Relaxed structures: WPtNi

Films of WPtNi with (010) faces were cut to different thicknesses. Each has the bulk's composition, and bare surfaces. Indices refer to the conventional cell of the ordered crystal (Imm2). The in-plane lattice was held at the bulk's, and all atoms relaxed.

The (010) surface of WPtNi (Imm2), 3.8 Å film, relaxed in PBEsol (VASP):
6
Lattice="7.9882 0 0 0 2.7145 0 0 0 14.8792" pbc="T T F"
Pt 6.131 1.357 6.089
Ni 1.831 1.357 6.28
W 0.026 0 7.384
W 4.02 1.357 7.496
Ni 5.825 0 8.599
Pt 2.137 0 8.791

The (010) surface of WPtNi (Imm2), 5.6 Å film, relaxed in PBEsol (VASP):
9
Lattice="7.9882 0 0 0 2.7145 0 0 0 16.7585" pbc="T T F"
W 4.044 1.357 6.543
Pt 6.607 1.357 6.548
Ni 1.331 1.357 6.617
W 0.042 0 8.379
Pt 2.686 0 8.379
Ni 5.261 0 8.379
Ni 1.331 1.357 10.141
W 4.044 1.357 10.215
Pt 6.607 1.357 10.211

The (010) surface of WPtNi (Imm2), 7.5 Å film, relaxed in PBEsol (VASP):
12
Lattice="7.9882 0 0 0 2.7145 0 0 0 18.6377" pbc="T T F"
Pt 6.592 1.357 6.506
Ni 1.39 1.357 6.593
W 4.028 1.357 6.616
W 0.032 0 8.294
Pt 2.656 0 8.428
Ni 5.273 0 8.384
Pt 6.65 1.357 10.21
Ni 1.279 1.357 10.254
W 4.026 1.357 10.344
W 0.033 0 12.021
Ni 5.384 0 12.045
Pt 2.598 0 12.132

The (010) surface of WPtNi (Imm2), 9.4 Å film, relaxed in PBEsol (VASP):
15
Lattice="7.9882 0 0 0 2.7145 0 0 0 20.517" pbc="T T F"
Pt 6.602 1.357 6.504
Ni 1.366 1.357 6.589
W 4.041 1.357 6.601
W 0.026 0 8.333
Pt 2.652 0 8.401
Ni 5.29 0 8.374
Ni 1.278 1.357 10.258
W 4.04 1.357 10.258
Pt 6.647 1.357 10.258
Pt 2.652 0 12.116
Ni 5.29 0 12.143
W 0.026 0 12.184
Ni 1.366 1.357 13.928
W 4.041 1.357 13.916
Pt 6.602 1.357 14.013
